Relaxed structures from a DFT study of Sb on P's site in InP (F-43m)

They can include metastable forms and reference structures, such as a clean host or a free molecule. Learned potentials proposed many of the starting structures, and made any amorphous part.

A periodic cell (In27P26Sb), relaxed in r2SCAN+rVV10:
54
Lattice="-8.8286 0 8.8286 0 8.8286 8.8286 -8.8286 8.8286 0" pbc="T T T"
In -5.885 5.886 0.003
In -5.88 2.95 2.944
In -8.822 5.882 2.941
In -0.092 3.041 3.036
In -5.789 8.738 3.037
P -4.409 4.417 4.412
P -7.364 7.335 4.436
P -10.322 10.29 4.437
In -2.938 2.952 5.882
In -11.77 5.894 5.884
In -5.883 5.89 5.881
In -8.825 8.835 5.89
In -5.885 11.77 5.894
P -7.366 4.437 7.33
P -13.213 10.291 7.327
P -10.297 7.358 7.358
P -4.407 7.353 7.354
P -7.355 10.296 7.364
P -10.297 13.245 7.356
In -5.783 3.045 8.726
In -0.093 8.737 8.734
In -8.824 5.894 8.829
In -11.767 8.834 8.829
In -5.88 8.824 8.824
In -8.83 11.778 8.826
In -2.95 11.772 8.831
In -11.766 14.718 8.829
P -10.319 4.434 10.287
P -13.217 7.333 10.294
P -7.357 7.36 10.3
Sb -16.178 10.305 10.296
P -10.294 10.297 10.298
P -4.417 10.297 10.301
P -7.353 13.239 10.299
P -13.216 13.266 10.311
P -10.318 16.162 10.311
In -11.765 5.888 11.769
In -5.888 5.895 11.768
In -8.832 8.829 11.775
In -2.947 8.833 11.768
In -11.764 11.77 11.767
P -10.298 7.353 13.246
P -7.356 10.3 13.238
P -10.3 13.243 13.243
P -13.244 16.186 13.242
P -13.218 10.308 13.266
P -16.17 13.263 13.267
In -11.766 8.833 14.715
In -5.888 8.835 14.708
In -8.827 11.772 14.707
In -17.651 14.717 14.715
P -10.318 10.311 16.167
P -13.24 13.245 16.185
P -16.174 16.164 16.165

A periodic cell (In64P63Sb), relaxed in r2SCAN+rVV10:
128
Lattice="-11.7714 0 11.7714 0 11.7714 11.7714 -11.7714 11.7714 0" pbc="T T T"
In -8.832 8.826 0.004
In -5.887 2.945 2.946
In -8.827 5.885 2.946
In -2.963 5.906 2.945
In -11.769 8.826 2.941
In -5.866 8.809 2.946
In -0.109 3.052 3.052
In -8.72 11.663 3.052
P -4.415 4.416 4.417
P -7.354 7.355 4.417
P -10.302 10.264 4.45
P -13.279 13.239 4.451
In -8.827 2.945 5.885
In -2.963 2.946 5.906
In -5.885 5.886 5.885
In -0.002 5.906 5.907
In -14.716 8.828 5.886
In -8.826 8.809 5.905
In -2.942 8.829 5.886
In -11.769 11.775 5.89
In -5.866 11.77 5.906
In -8.832 14.71 5.89
P -7.354 4.416 7.356
P -10.31 7.357 7.357
P -4.414 7.356 7.358
P -13.243 10.298 7.357
P -7.354 10.296 7.359
P -16.185 13.231 7.356
P -10.3 13.241 7.363
P -13.245 16.187 7.359
In -5.864 2.947 8.807
In -14.716 5.885 8.829
In -8.827 5.907 8.807
In -2.942 5.886 8.829
In -17.658 8.829 8.829
In -11.775 8.83 8.83
In -5.885 8.829 8.829
In -0.002 8.809 8.81
In -14.713 11.768 8.83
In -8.827 11.769 8.83
In -2.962 11.77 8.81
In -11.774 14.716 8.83
In -5.887 14.716 8.83
In -8.826 17.656 8.831
P -10.303 4.449 10.263
P -13.243 7.355 10.3
P -7.354 7.356 10.297
P -16.186 10.298 10.3
P -10.3 10.297 10.3
P -4.414 10.296 10.299
P -19.091 13.24 10.263
P -13.243 13.241 10.301
P -7.357 13.241 10.301
P -16.184 16.187 10.298
P -10.3 16.184 10.301
P -13.244 19.126 10.299
In -8.718 3.054 11.66
In -0.108 11.664 11.664
In -11.768 5.89 11.774
In -5.864 5.907 11.769
In -14.714 8.829 11.768
In -8.826 8.828 11.769
In -2.962 8.809 11.77
In -17.654 11.775 11.774
In -11.772 11.771 11.772
In -5.887 11.769 11.77
In -14.714 14.717 11.769
In -8.829 14.714 11.772
In -2.947 14.711 11.776
In -11.774 17.657 11.771
In -5.887 17.656 11.77
P -13.278 4.449 13.24
P -16.186 7.356 13.234
P -10.3 7.36 13.243
P -19.092 10.263 13.241
P -13.243 10.298 13.243
P -7.357 10.298 13.244
Sb -22.07 13.245 13.242
P -16.181 13.241 13.243
P -10.3 13.241 13.244
P -4.419 13.241 13.245
P -19.092 16.221 13.246
P -13.243 16.184 13.244
P -7.357 16.184 13.244
P -10.3 19.123 13.244
P -13.278 22.035 13.247
P -16.185 19.128 13.254
In -8.832 5.889 14.711
In -11.774 8.828 14.717
In -5.888 8.829 14.718
In -14.714 11.769 14.716
In -8.829 11.771 14.715
In -2.947 11.774 14.712
In -17.654 14.711 14.71
In -11.772 14.714 14.715
In -14.714 17.656 14.718
P -13.245 7.356 16.189
P -16.185 10.296 16.19
P -10.301 10.298 16.186
P -19.093 13.245 16.222
P -13.244 13.241 16.187
P -7.357 13.241 16.187
P -22.068 16.22 16.223
P -16.187 16.183 16.186
P -10.301 16.185 16.187
P -19.129 19.126 16.186
P -13.243 19.127 16.186
P -16.186 22.07 16.186
In -8.826 8.83 17.656
In -11.774 11.769 17.657
In -5.888 11.769 17.656
In -14.714 14.717 17.657
In -17.658 17.657 17.657
In -11.775 17.656 17.657
P -13.245 10.296 19.13
P -10.3 13.241 19.124
P -16.186 13.25 19.13
P -19.129 16.183 19.13
P -13.243 16.184 19.13
P -22.061 19.127 19.13
P -16.187 19.126 19.129
P -19.129 22.07 19.129
In -8.832 11.775 20.597
In -11.768 14.711 20.596
P -13.278 13.245 22.038
P -22.069 22.035 22.037
P -16.186 16.183 22.073
P -19.129 19.127 22.073

A periodic cell (In27P26Sb), relaxed in HSE06:
54
Lattice="-8.8286 0 8.8286 0 8.8286 8.8286 -8.8286 8.8286 0" pbc="T T T"
In -5.885 5.886 0.003
In -5.88 2.95 2.944
In -8.822 5.882 2.941
In -0.092 3.041 3.036
In -5.789 8.738 3.037
P -4.409 4.417 4.412
P -7.364 7.335 4.436
P -10.322 10.29 4.437
In -2.938 2.952 5.882
In -11.77 5.894 5.884
In -5.883 5.89 5.881
In -8.825 8.835 5.89
In -5.885 11.77 5.894
P -7.366 4.437 7.33
P -13.213 10.291 7.327
P -10.297 7.358 7.358
P -4.407 7.353 7.354
P -7.355 10.296 7.364
P -10.297 13.245 7.356
In -5.783 3.045 8.726
In -0.093 8.737 8.734
In -8.824 5.894 8.829
In -11.767 8.834 8.829
In -5.88 8.824 8.824
In -8.83 11.778 8.826
In -2.95 11.772 8.831
In -11.766 14.718 8.829
P -10.319 4.434 10.287
P -13.217 7.333 10.294
P -7.357 7.36 10.3
Sb -16.178 10.305 10.296
P -10.294 10.297 10.298
P -4.417 10.297 10.301
P -7.353 13.239 10.299
P -13.216 13.266 10.311
P -10.318 16.162 10.311
In -11.765 5.888 11.769
In -5.888 5.895 11.768
In -8.832 8.829 11.775
In -2.947 8.833 11.768
In -11.764 11.77 11.767
P -10.298 7.353 13.246
P -7.356 10.3 13.238
P -10.3 13.243 13.243
P -13.244 16.186 13.242
P -13.218 10.308 13.266
P -16.17 13.263 13.267
In -11.766 8.833 14.715
In -5.888 8.835 14.708
In -8.827 11.772 14.707
In -17.651 14.717 14.715
P -10.318 10.311 16.167
P -13.24 13.245 16.185
P -16.174 16.164 16.165

A periodic cell (In27P26Sb), relaxed in DD-RSH-CAM:
54
Lattice="-8.8286 0 8.8286 0 8.8286 8.8286 -8.8286 8.8286 0" pbc="T T T"
In -2.946 2.944 0.001
In -5.886 5.885 0.002
In -2.947 0.006 2.941
In -5.882 2.947 2.943
In -8.824 5.884 2.941
In -0.104 3.054 3.048
In -5.777 8.726 3.048
P -4.41 4.415 4.414
P -7.362 7.333 4.439
P -10.322 10.29 4.441
In -5.886 0.007 5.878
In -8.825 2.945 5.88
In -2.939 2.951 5.883
In -11.771 5.888 5.884
In -5.881 5.89 5.883
In -8.825 8.834 5.891
In -5.884 11.772 5.89
P -7.363 4.441 7.329
P -13.212 10.291 7.328
P -10.299 7.355 7.356
P -4.41 7.354 7.356
P -7.353 10.299 7.36
P -10.296 13.242 7.356
In -5.774 3.056 8.717
In -0.104 8.727 8.723
In -8.824 5.894 8.828
In -2.938 5.889 8.825
In -11.764 8.835 8.828
In -5.882 8.828 8.825
In -8.828 11.775 8.826
P -10.323 4.441 10.29
P -13.213 7.332 10.291
P -7.354 7.357 10.3
Sb -16.18 10.305 10.298
P -10.296 10.3 10.301
P -4.415 10.298 10.299
P -7.355 13.239 10.3
P -13.213 13.27 10.309
P -10.323 16.16 10.309
In -11.769 5.89 11.772
In -5.886 5.893 11.769
In -8.829 8.829 11.772
In -11.766 11.773 11.769
P -10.297 7.355 13.245
P -7.356 10.3 13.239
P -10.297 13.242 13.243
P -13.241 16.185 13.242
P -13.215 10.307 13.269
P -16.173 13.267 13.27
In -8.827 5.889 14.715
In -11.769 8.83 14.714
P -10.322 10.307 16.161
P -13.24 13.242 16.187
P -16.174 16.161 16.16
